Relaxed structures: Ba5AgZn4

Films of Ba5AgZn4 were cut with (110) or (101) faces. Each has the bulk's composition, and bare surfaces. Indices refer to the conventional cell of the ordered crystal (P4/mmm). On the cubic axes of the simpler crystal in which Zn and Ag aren't told apart, (110) is of the type {110} and (101) is of the type {510}. The in-plane lattice was held at the bulk's, and all atoms relaxed.

Ba5AgZn4 (P4/mmm), relaxed in PBEsol:
{"group": "P4/mmm", "cell": {"a": 3.999, "c": 19.918}, "sites": [["Ag", "1d", 0.5, 0.5, 0.5], ["Ba", "1a", 0, 0, 0], ["Ba", "2g", 0, 0, 0.1998], ["Ba", "2g", 0, 0, 0.3988], ["Zn", "2h", 0.5, 0.5, 0.1004], ["Zn", "2h", 0.5, 0.5, 0.2994]]}

The (110) surface of Ba5AgZn4 (P4/mmm), 11.3 Å film, relaxed in r2SCAN:
40
Lattice="20.353 0 0 0 5.7803 0 0 0 21.4825" pbc="T T F"
Ba 4.053 2.89 6.33
Ba 8.109 2.89 6.319
Ba 12.244 2.89 6.319
Ba 16.3 2.89 6.33
Ba 0 2.89 6.383
Zn 2.03 0 6.712
Zn 6.073 0 6.724
Zn 14.28 0 6.724
Zn 18.323 0 6.712
Ag 10.177 0 6.763
Zn 6.065 2.89 9.024
Ag 10.177 2.89 9.021
Zn 14.288 2.89 9.024
Zn 2.055 2.89 9.069
Zn 18.298 2.89 9.069
Ba 0 0 9.371
Ba 4.057 0 9.38
Ba 8.116 0 9.367
Ba 12.237 0 9.367
Ba 16.296 0 9.38
Ba 0 2.89 12.111
Ba 4.057 2.89 12.102
Ba 8.116 2.89 12.116
Ba 12.237 2.89 12.116
Ba 16.296 2.89 12.102
Zn 2.055 0 12.413
Zn 18.298 0 12.413
Zn 6.065 0 12.458
Ag 10.177 0 12.462
Zn 14.288 0 12.458
Ag 10.177 2.89 14.719
Zn 2.03 2.89 14.77
Zn 6.073 2.89 14.758
Zn 14.28 2.89 14.758
Zn 18.323 2.89 14.77
Ba 0 0 15.099
Ba 4.053 0 15.152
Ba 8.109 0 15.164
Ba 12.244 0 15.164
Ba 16.3 0 15.152

The (110) surface of Ba5AgZn4 (P4/mmm), 11.3 Å film, relaxed in PBEsol:
40
Lattice="19.9182 0 0 0 5.655 0 0 0 21.4825" pbc="T T F"
Ba 0 2.828 6.438
Ba 3.965 2.828 6.396
Ba 7.948 2.828 6.374
Ba 11.97 2.828 6.374
Ba 15.954 2.828 6.396
Zn 1.993 0 6.811
Zn 5.939 0 6.836
Zn 13.979 0 6.836
Zn 17.926 0 6.811
Ag 9.959 0 6.857
Zn 5.937 2.828 9.049
Ag 9.959 2.828 9.017
Zn 13.982 2.828 9.049
Zn 2.003 2.828 9.092
Zn 17.915 2.828 9.092
Ba 0 0 9.422
Ba 3.969 0 9.438
Ba 7.958 0 9.416
Ba 11.96 0 9.416
Ba 15.949 0 9.438
Ba 3.969 2.828 12.045
Ba 15.949 2.828 12.045
Ba 0 2.828 12.06
Ba 7.958 2.828 12.066
Ba 11.96 2.828 12.066
Zn 2.003 0 12.39
Zn 5.937 0 12.434
Zn 13.982 0 12.434
Zn 17.915 0 12.39
Ag 9.959 0 12.465
Zn 5.939 2.828 14.647
Ag 9.959 2.828 14.625
Zn 13.979 2.828 14.647
Zn 1.993 2.828 14.672
Zn 17.926 2.828 14.672
Ba 0 0 15.044
Ba 3.965 0 15.087
Ba 7.948 0 15.109
Ba 11.97 0 15.109
Ba 15.954 0 15.087

The (101) surface of Ba5AgZn4 (P4/mmm), 11.8 Å film, relaxed in r2SCAN:
30
Lattice="20.7593 0 0 0 4.0873 0 0 0 23.9741" pbc="T T F"
Ba 11.547 0 6.489
Zn 2.181 2.044 6.641
Zn 4.751 2.044 7.048
Ba 15.748 0 7.355
Ba 20.084 0 7.907
Ag 9.95 2.044 8.487
Zn 13.201 2.044 8.627
Ba 7.177 0 8.993
Ba 3.104 0 9.094
Zn 17.637 2.044 9.429
Zn 0.67 2.044 10.387
Ba 11.2 0 10.714
Zn 5.021 2.044 10.92
Ba 15.163 0 11.105
Ba 19.151 0 11.987
Ag 8.771 2.044 11.987
Ba 2.379 0 12.869
Zn 12.521 2.044 13.054
Ba 6.342 0 13.26
Zn 16.872 2.044 13.587
Zn 20.665 2.044 14.545
Ba 14.438 0 14.881
Ba 10.365 0 14.982
Zn 4.341 2.044 15.347
Ag 7.592 2.044 15.487
Ba 18.217 0 16.067
Ba 1.795 0 16.62
Zn 12.792 2.044 16.926
Zn 15.361 2.044 17.333
Ba 5.995 0 17.485

The (101) surface of Ba5AgZn4 (P4/mmm), 11.8 Å film, relaxed in PBEsol:
30
Lattice="20.3156 0 0 0 3.9987 0 0 0 23.9741" pbc="T T F"
Ba 11.314 0 6.523
Zn 2.123 1.999 6.773
Zn 4.718 1.999 7.201
Ba 15.424 0 7.451
Ba 19.664 0 7.975
Ag 9.824 1.999 8.535
Zn 12.902 1.999 8.69
Ba 7.105 0 9.063
Ba 3.05 0 9.165
Zn 17.267 1.999 9.518
Zn 0.652 1.999 10.416
Ba 10.971 0 10.755
Zn 4.964 1.999 10.909
Ba 14.836 0 11.114
Ba 18.741 0 11.987
Ag 8.584 1.999 11.987
Ba 2.332 0 12.86
Zn 12.203 1.999 13.066
Ba 6.197 0 13.219
Zn 16.515 1.999 13.558
Zn 20.216 1.999 14.457
Ba 14.117 0 14.809
Ba 10.063 0 14.911
Zn 4.265 1.999 15.284
Ag 7.343 1.999 15.439
Ba 17.818 0 15.999
Ba 1.744 0 16.524
Zn 12.449 1.999 16.773
Zn 15.044 1.999 17.201
Ba 5.853 0 17.451
